Relaxed structures: TiRh2Al3

Biaxial strain was applied to TiRh2Al3 in the (001) plane. Positive strain is tensile. Indices refer to the conventional cell of the ordered crystal (P4/mmm). The atoms and the rest of the lattice relaxed, so that the only stress is the imposed one.

TiRh2Al3 (P4/mmm), relaxed in AM05 (VASP):
{"group": "P4/mmm", "cell": {"a": 2.936, "c": 9.77}, "sites": [["Al", "1d", 0.5, 0.5, 0.5], ["Al", "2h", 0.5, 0.5, 0.1922], ["Rh", "2g", 0, 0, 0.346], ["Ti", "1a", 0, 0, 0]]}

TiRh2Al3 (P4/mmm), relaxed in MS-PBEl (VASP):
{"group": "P4/mmm", "cell": {"a": 2.949, "c": 9.883}, "sites": [["Al", "1d", 0.5, 0.5, 0.5], ["Al", "2h", 0.5, 0.5, 0.1942], ["Rh", "2g", 0, 0, 0.3469], ["Ti", "1a", 0, 0, 0]]}

TiRh2Al3 (P4/mmm), relaxed in r2SCAN+rVV10 (our DFT code):
{"group": "P4/mmm", "cell": {"a": 2.94, "c": 9.784}, "sites": [["Al", "1d", 0.5, 0.5, 0.5], ["Al", "2h", 0.5, 0.5, 0.1929], ["Rh", "2g", 0, 0, 0.3463], ["Ti", "1a", 0, 0, 0]]}

TiRh2Al3 (P4/mmm), -0.75% biaxial strain in the (001) plane, relaxed in r2SCAN (our DFT code):
{"group": "P4/mmm", "cell": {"a": 2.924, "c": 9.913}, "sites": [["Al", "1d", 0.5, 0.5, 0.5], ["Al", "2h", 0.5, 0.5, 0.1935], ["Rh", "2g", 0, 0, 0.3467], ["Ti", "1a", 0, 0, 0]]}

TiRh2Al3 (P4/mmm), -0.75% biaxial strain in the (001) plane, relaxed in PBEsol (our DFT code):
{"group": "P4/mmm", "cell": {"a": 2.914, "c": 9.891}, "sites": [["Al", "1d", 0.5, 0.5, 0.5], ["Al", "2h", 0.5, 0.5, 0.1925], ["Rh", "2g", 0, 0, 0.3463], ["Ti", "1a", 0, 0, 0]]}

TiRh2Al3 (P4/mmm), -0.75% biaxial strain in the (001) plane, relaxed in AM05 (VASP):
{"group": "P4/mmm", "cell": {"a": 2.914, "c": 9.874}, "sites": [["Al", "1d", 0.5, 0.5, 0.5], ["Al", "2h", 0.5, 0.5, 0.1924], ["Rh", "2g", 0, 0, 0.3463], ["Ti", "1a", 0, 0, 0]]}

TiRh2Al3 (P4/mmm), -0.75% biaxial strain in the (001) plane, relaxed in MS-PBEl (VASP):
{"group": "P4/mmm", "cell": {"a": 2.927, "c": 9.984}, "sites": [["Al", "1d", 0.5, 0.5, 0.5], ["Al", "2h", 0.5, 0.5, 0.1946], ["Rh", "2g", 0, 0, 0.3472], ["Ti", "1a", 0, 0, 0]]}

TiRh2Al3 (P4/mmm), -0.75% biaxial strain in the (001) plane, relaxed in r2SCAN+rVV10 (our DFT code):
{"group": "P4/mmm", "cell": {"a": 2.918, "c": 9.878}, "sites": [["Al", "1d", 0.5, 0.5, 0.5], ["Al", "2h", 0.5, 0.5, 0.1931], ["Rh", "2g", 0, 0, 0.3466], ["Ti", "1a", 0, 0, 0]]}

TiRh2Al3 (P4/mmm), -0.75% biaxial strain in the (001) plane, relaxed in HSE06 (our DFT code):
{"group": "P4/mmm", "cell": {"a": 2.915, "c": 9.886}, "sites": [["Al", "1d", 0.5, 0.5, 0.5], ["Al", "2h", 0.5, 0.5, 0.1934], ["Rh", "2g", 0, 0, 0.3472], ["Ti", "1a", 0, 0, 0]]}

TiRh2Al3 (P4/mmm), -0.75% biaxial strain in the (001) plane, relaxed in HISS (our DFT code):
{"group": "P4/mmm", "cell": {"a": 2.904, "c": 9.856}, "sites": [["Al", "1d", 0.5, 0.5, 0.5], ["Al", "2h", 0.5, 0.5, 0.1934], ["Rh", "2g", 0, 0, 0.3475], ["Ti", "1a", 0, 0, 0]]}

TiRh2Al3 (P4/mmm), +0.75% biaxial strain in the (001) plane, relaxed in r2SCAN (our DFT code):
{"group": "P4/mmm", "cell": {"a": 2.968, "c": 9.726}, "sites": [["Al", "1d", 0.5, 0.5, 0.5], ["Al", "2h", 0.5, 0.5, 0.193], ["Rh", "2g", 0, 0, 0.3459], ["Ti", "1a", 0, 0, 0]]}

TiRh2Al3 (P4/mmm), +0.75% biaxial strain in the (001) plane, relaxed in PBEsol (our DFT code):
{"group": "P4/mmm", "cell": {"a": 2.958, "c": 9.696}, "sites": [["Al", "1d", 0.5, 0.5, 0.5], ["Al", "2h", 0.5, 0.5, 0.1919], ["Rh", "2g", 0, 0, 0.3455], ["Ti", "1a", 0, 0, 0]]}

TiRh2Al3 (P4/mmm), +0.75% biaxial strain in the (001) plane, relaxed in AM05 (VASP):
{"group": "P4/mmm", "cell": {"a": 2.958, "c": 9.683}, "sites": [["Al", "1d", 0.5, 0.5, 0.5], ["Al", "2h", 0.5, 0.5, 0.192], ["Rh", "2g", 0, 0, 0.3456], ["Ti", "1a", 0, 0, 0]]}

TiRh2Al3 (P4/mmm), +0.75% biaxial strain in the (001) plane, relaxed in MS-PBEl (VASP):
{"group": "P4/mmm", "cell": {"a": 2.972, "c": 9.798}, "sites": [["Al", "1d", 0.5, 0.5, 0.5], ["Al", "2h", 0.5, 0.5, 0.194], ["Rh", "2g", 0, 0, 0.3465], ["Ti", "1a", 0, 0, 0]]}

TiRh2Al3 (P4/mmm), +0.75% biaxial strain in the (001) plane, relaxed in r2SCAN+rVV10 (our DFT code):
{"group": "P4/mmm", "cell": {"a": 2.962, "c": 9.697}, "sites": [["Al", "1d", 0.5, 0.5, 0.5], ["Al", "2h", 0.5, 0.5, 0.1927], ["Rh", "2g", 0, 0, 0.3459], ["Ti", "1a", 0, 0, 0]]}

TiRh2Al3 (P4/mmm), +0.75% biaxial strain in the (001) plane, relaxed in HSE06 (our DFT code):
{"group": "P4/mmm", "cell": {"a": 2.959, "c": 9.721}, "sites": [["Al", "1d", 0.5, 0.5, 0.5], ["Al", "2h", 0.5, 0.5, 0.1929], ["Rh", "2g", 0, 0, 0.3465], ["Ti", "1a", 0, 0, 0]]}

TiRh2Al3 (P4/mmm), +0.75% biaxial strain in the (001) plane, relaxed in HISS (our DFT code):
{"group": "P4/mmm", "cell": {"a": 2.948, "c": 9.705}, "sites": [["Al", "1d", 0.5, 0.5, 0.5], ["Al", "2h", 0.5, 0.5, 0.1929], ["Rh", "2g", 0, 0, 0.3468], ["Ti", "1a", 0, 0, 0]]}

TiRh2Al3 (P4/mmm), +1.5% biaxial strain in the (001) plane, relaxed in r2SCAN (our DFT code):
{"group": "P4/mmm", "cell": {"a": 2.99, "c": 9.643}, "sites": [["Al", "1d", 0.5, 0.5, 0.5], ["Al", "2h", 0.5, 0.5, 0.1927], ["Rh", "2g", 0, 0, 0.3454], ["Ti", "1a", 0, 0, 0]]}

TiRh2Al3 (P4/mmm), +1.5% biaxial strain in the (001) plane, relaxed in PBEsol (our DFT code):
{"group": "P4/mmm", "cell": {"a": 2.98, "c": 9.614}, "sites": [["Al", "1d", 0.5, 0.5, 0.5], ["Al", "2h", 0.5, 0.5, 0.1917], ["Rh", "2g", 0, 0, 0.3451], ["Ti", "1a", 0, 0, 0]]}

TiRh2Al3 (P4/mmm), +1.5% biaxial strain in the (001) plane, relaxed in AM05 (VASP):
{"group": "P4/mmm", "cell": {"a": 2.98, "c": 9.601}, "sites": [["Al", "1d", 0.5, 0.5, 0.5], ["Al", "2h", 0.5, 0.5, 0.1917], ["Rh", "2g", 0, 0, 0.3452], ["Ti", "1a", 0, 0, 0]]}

TiRh2Al3 (P4/mmm), +1.5% biaxial strain in the (001) plane, relaxed in MS-PBEl (VASP):
{"group": "P4/mmm", "cell": {"a": 2.994, "c": 9.72}, "sites": [["Al", "1d", 0.5, 0.5, 0.5], ["Al", "2h", 0.5, 0.5, 0.1938], ["Rh", "2g", 0, 0, 0.3461], ["Ti", "1a", 0, 0, 0]]}

TiRh2Al3 (P4/mmm), +1.5% biaxial strain in the (001) plane, relaxed in r2SCAN+rVV10 (our DFT code):
{"group": "P4/mmm", "cell": {"a": 2.984, "c": 9.618}, "sites": [["Al", "1d", 0.5, 0.5, 0.5], ["Al", "2h", 0.5, 0.5, 0.1924], ["Rh", "2g", 0, 0, 0.3454], ["Ti", "1a", 0, 0, 0]]}

TiRh2Al3 (P4/mmm), +1.5% biaxial strain in the (001) plane, relaxed in HSE06 (our DFT code):
{"group": "P4/mmm", "cell": {"a": 2.981, "c": 9.643}, "sites": [["Al", "1d", 0.5, 0.5, 0.5], ["Al", "2h", 0.5, 0.5, 0.1926], ["Rh", "2g", 0, 0, 0.3461], ["Ti", "1a", 0, 0, 0]]}

TiRh2Al3 (P4/mmm), +1.5% biaxial strain in the (001) plane, relaxed in HISS (our DFT code):
{"group": "P4/mmm", "cell": {"a": 2.97, "c": 9.61}, "sites": [["Al", "1d", 0.5, 0.5, 0.5], ["Al", "2h", 0.5, 0.5, 0.1923], ["Rh", "2g", 0, 0, 0.3462], ["Ti", "1a", 0, 0, 0]]}

TiRh2Al3 (P4/mmm), +1.5% biaxial strain in the (001) plane, other dimensions held, relaxed in r2SCAN (our DFT code):
{"group": "P4/mmm", "cell": {"a": 2.99, "c": 9.81}, "sites": [["Al", "1d", 0.5, 0.5, 0.5], ["Al", "2h", 0.5, 0.5, 0.1943], ["Rh", "2g", 0, 0, 0.3465], ["Ti", "1a", 0, 0, 0]]}

TiRh2Al3 (P4/mmm), +1.5% biaxial strain in the (001) plane, other dimensions held, relaxed in PBEsol (our DFT code):
{"group": "P4/mmm", "cell": {"a": 2.98, "c": 9.785}, "sites": [["Al", "1d", 0.5, 0.5, 0.5], ["Al", "2h", 0.5, 0.5, 0.1933], ["Rh", "2g", 0, 0, 0.3462], ["Ti", "1a", 0, 0, 0]]}

TiRh2Al3 (P4/mmm), +1.5% biaxial strain in the (001) plane, other dimensions held, relaxed in AM05 (VASP):
{"group": "P4/mmm", "cell": {"a": 2.98, "c": 9.769}, "sites": [["Al", "1d", 0.5, 0.5, 0.5], ["Al", "2h", 0.5, 0.5, 0.1932], ["Rh", "2g", 0, 0, 0.3462], ["Ti", "1a", 0, 0, 0]]}

TiRh2Al3 (P4/mmm), +1.5% biaxial strain in the (001) plane, other dimensions held, relaxed in MS-PBEl (VASP):
{"group": "P4/mmm", "cell": {"a": 2.994, "c": 9.883}, "sites": [["Al", "1d", 0.5, 0.5, 0.5], ["Al", "2h", 0.5, 0.5, 0.1954], ["Rh", "2g", 0, 0, 0.3471], ["Ti", "1a", 0, 0, 0]]}

TiRh2Al3 (P4/mmm), +1.5% biaxial strain in the (001) plane, other dimensions held, relaxed in r2SCAN+rVV10 (our DFT code):
{"group": "P4/mmm", "cell": {"a": 2.984, "c": 9.783}, "sites": [["Al", "1d", 0.5, 0.5, 0.5], ["Al", "2h", 0.5, 0.5, 0.1939], ["Rh", "2g", 0, 0, 0.3465], ["Ti", "1a", 0, 0, 0]]}

TiRh2Al3 (P4/mmm), +1.5% biaxial strain in the (001) plane, other dimensions held, relaxed in HSE06 (our DFT code):
{"group": "P4/mmm", "cell": {"a": 2.981, "c": 9.791}, "sites": [["Al", "1d", 0.5, 0.5, 0.5], ["Al", "2h", 0.5, 0.5, 0.194], ["Rh", "2g", 0, 0, 0.347], ["Ti", "1a", 0, 0, 0]]}

TiRh2Al3 (P4/mmm), +1.5% biaxial strain in the (001) plane, other dimensions held, relaxed in HISS (our DFT code):
{"group": "P4/mmm", "cell": {"a": 2.97, "c": 9.776}, "sites": [["Al", "1d", 0.5, 0.5, 0.5], ["Al", "2h", 0.5, 0.5, 0.1941], ["Rh", "2g", 0, 0, 0.3473], ["Ti", "1a", 0, 0, 0]]}
